Crystal record: Hf3NbC4 (Pmmm)

This crystal was derived from Hf3TaC4 (Pmmm; itself made from HfC by substitution) by replacing Ta by Nb.

Method
r2SCAN: meta-GGA DFT (VASP), gave the structure
PBEsol: plane-wave DFT (VASP), relaxed for itself

Computing times, on virtual CPUs of a shared Intel Xeon server
Method | k-points | One run
r2SCAN (VASP) | 11×8×5 | not given
PBEsol (VASP) | 11×8×5 | not given
rSCAN (GPAW) | 11×8×5 | 4 min on 4 CPUs
r2SCAN-L (VASP) | 11×8×5 | not given
HSE06 (VASP) | 12×8×6 | not given
One run is the wall time to compute the 8-atom cell from scratch, at fixed geometry with those k-points, plus any analysis of its bands, orbitals and charges, which differs between methods. HSE06 (VASP) takes its exact exchange from every second k-point along each axis.

The formation energy's elemental references include diamond-cubic C. The thermal expansion is from quasi-harmonic theory to first order, for the perfect crystal. Against 74 measured crystals, r2SCAN's mean coefficient was typically 10% off, and one time in ten 30% or more. PBEsol's was no worse, at 9% and 21%. The phonons were computed in supercells, with k-meshes of their own and a smearing of 0.3 eV. The learned potential's expansion is only a rough guide: typically 10% off PBEsol's, and at times a third or more. A metal's electrons add a small part, which the learned potential leaves out. The heat capacity is that of harmonic phonons and any free electrons at the static lattice, with the work of expansion. Against 65 measured crystals, the heat capacity in r2SCAN or PBEsol was typically 1.5% off, and one time in ten 5% or more.

Structure
data_Hf3NbC4
_symmetry_space_group_name_H-M 'Pmmm'
_symmetry_Int_Tables_number 47
_cell_length_a 3.246
_cell_length_b 4.588
_cell_length_c 6.498
_cell_angle_alpha 90
_cell_angle_beta 90
_cell_angle_gamma 90
loop_
_atom_site_label
_atom_site_fract_x
_atom_site_fract_y
_atom_site_fract_z
C1 0 0.5 0
C2 0.5 0 0.2555
C3 0 0.5 0.5
Hf1 0 0 0
Hf2 0.5 0.5 0.251
Nb1 0 0 0.5

Stability
At 0 K, r2SCAN finds no imaginary vibration at the zone centre.

Properties
Method | Formation energy (eV/atom) | Volume per atom (Å³) | Mean linear thermal expansion coefficient at 300 K (10⁻⁶/K) | Heat capacity at constant pressure at 300 K (J/(K·mol of atoms))
r2SCAN | −1.078 | 12.10 | 5.71 | 19.0
PBEsol | −0.951 | 11.87 | 5.41 | 18.9

It has no band gap in r2SCAN, and the states at the Fermi level are mainly Hf d, Nb d and C p. It has none in HSE06 either.